Relaxed structures: In6GaBi

Biaxial strain was applied to In6GaBi in the (100) plane. Positive strain is tensile. The atoms and the rest of the lattice relaxed, so that the only stress is the imposed one.

In6GaBi (P4/mmm), relaxed in BLYP (SIESTA):
{"group": "P4/mmm", "cell": {"a": 5.183, "c": 9.378}, "sites": [["Bi", "1d", 0.5, 0.5, 0.5], ["Ga", "1c", 0.5, 0.5, 0], ["In", "1a", 0, 0, 0], ["In", "1b", 0, 0, 0.5], ["In", "4i", 0, 0.5, 0.2414]]}

In6GaBi (P4/mmm), -3% biaxial strain in the (100) plane, relaxed in r2SCAN (VASP):
{"group": "Pmmm", "cell": {"a": 4.706, "b": 5.197, "c": 8.662}, "sites": [["Bi", "1h", 0.5, 0.5, 0.5], ["Ga", "1f", 0.5, 0.5, 0], ["In", "1a", 0, 0, 0], ["In", "1c", 0, 0, 0.5], ["In", "2r", 0, 0.5, 0.2292], ["In", "2s", 0.5, 0, 0.2411]]}

In6GaBi (P4/mmm), -3% biaxial strain in the (100) plane, relaxed in PBEsol (VASP):
{"group": "Pmmm", "cell": {"a": 4.677, "b": 5.114, "c": 8.509}, "sites": [["Bi", "1h", 0.5, 0.5, 0.5], ["Ga", "1f", 0.5, 0.5, 0], ["In", "1a", 0, 0, 0], ["In", "1c", 0, 0, 0.5], ["In", "2r", 0, 0.5, 0.2308], ["In", "2s", 0.5, 0, 0.2404]]}

In6GaBi (P4/mmm), -1.5% biaxial strain in the (100) plane, relaxed in r2SCAN (VASP):
{"group": "Pmmm", "cell": {"a": 4.779, "b": 4.986, "c": 8.796}, "sites": [["Bi", "1h", 0.5, 0.5, 0.5], ["Ga", "1f", 0.5, 0.5, 0], ["In", "1a", 0, 0, 0], ["In", "1c", 0, 0, 0.5], ["In", "2r", 0, 0.5, 0.2323], ["In", "2s", 0.5, 0, 0.2375]]}

In6GaBi (P4/mmm), -1.5% biaxial strain in the (100) plane, relaxed in PBEsol (VASP):
{"group": "Pmmm", "cell": {"a": 4.75, "b": 4.926, "c": 8.641}, "sites": [["Bi", "1h", 0.5, 0.5, 0.5], ["Ga", "1f", 0.5, 0.5, 0], ["In", "1a", 0, 0, 0], ["In", "1c", 0, 0, 0.5], ["In", "2r", 0, 0.5, 0.2335], ["In", "2s", 0.5, 0, 0.2373]]}

In6GaBi (P4/mmm), +1.5% biaxial strain in the (100) plane, relaxed in r2SCAN (VASP):
{"group": "Pmmm", "cell": {"a": 4.762, "b": 4.925, "c": 9.064}, "sites": [["Bi", "1h", 0.5, 0.5, 0.5], ["Ga", "1f", 0.5, 0.5, 0], ["In", "1a", 0, 0, 0], ["In", "1c", 0, 0, 0.5], ["In", "2r", 0, 0.5, 0.233], ["In", "2s", 0.5, 0, 0.2366]]}

In6GaBi (P4/mmm), +1.5% biaxial strain in the (100) plane, relaxed in PBEsol (VASP):
{"group": "Pmmm", "cell": {"a": 4.728, "b": 4.894, "c": 8.904}, "sites": [["Bi", "1h", 0.5, 0.5, 0.5], ["Ga", "1f", 0.5, 0.5, 0], ["In", "1a", 0, 0, 0], ["In", "1c", 0, 0, 0.5], ["In", "2r", 0, 0.5, 0.2342], ["In", "2s", 0.5, 0, 0.2373]]}

In6GaBi (P4/mmm), +3% biaxial strain in the (100) plane, relaxed in r2SCAN (VASP):
{"group": "Pmmm", "cell": {"a": 4.611, "b": 4.997, "c": 9.198}, "sites": [["Bi", "1h", 0.5, 0.5, 0.5], ["Ga", "1f", 0.5, 0.5, 0], ["In", "1a", 0, 0, 0], ["In", "1c", 0, 0, 0.5], ["In", "2r", 0, 0.5, 0.2312], ["In", "2s", 0.5, 0, 0.2418]]}

In6GaBi (P4/mmm), +3% biaxial strain in the (100) plane, relaxed in PBEsol (VASP):
{"group": "Pmmm", "cell": {"a": 4.605, "b": 4.967, "c": 9.036}, "sites": [["Bi", "1h", 0.5, 0.5, 0.5], ["Ga", "1f", 0.5, 0.5, 0], ["In", "1a", 0, 0, 0], ["In", "1c", 0, 0, 0.5], ["In", "2r", 0, 0.5, 0.233], ["In", "2s", 0.5, 0, 0.2413]]}

In6GaBi (P4/mmm), +3% biaxial strain in the (100) plane, relaxed in BLYP (SIESTA):
{"group": "Pmmm", "cell": {"a": 4.926, "b": 5.339, "c": 9.655}, "sites": [["Bi", "1h", 0.5, 0.5, 0.5], ["Ga", "1f", 0.5, 0.5, 0], ["In", "1a", 0, 0, 0], ["In", "1c", 0, 0, 0.5], ["In", "2r", 0, 0.5, 0.2389], ["In", "2s", 0.5, 0, 0.2474]]}

In6GaBi (P4/mmm), +3% biaxial strain in the (100) plane, other dimensions held, relaxed in r2SCAN (VASP):
{"group": "Pmmm", "cell": {"a": 4.852, "b": 4.997, "c": 9.198}, "sites": [["Bi", "1h", 0.5, 0.5, 0.5], ["Ga", "1f", 0.5, 0.5, 0], ["In", "1a", 0, 0, 0], ["In", "1c", 0, 0, 0.5], ["In", "2r", 0, 0.5, 0.2341], ["In", "2s", 0.5, 0, 0.2379]]}

In6GaBi (P4/mmm), +3% biaxial strain in the (100) plane, other dimensions held, relaxed in PBEsol (VASP):
{"group": "Pmmm", "cell": {"a": 4.822, "b": 4.967, "c": 9.036}, "sites": [["Bi", "1h", 0.5, 0.5, 0.5], ["Ga", "1f", 0.5, 0.5, 0], ["In", "1a", 0, 0, 0], ["In", "1c", 0, 0, 0.5], ["In", "2r", 0, 0.5, 0.2351], ["In", "2s", 0.5, 0, 0.238]]}
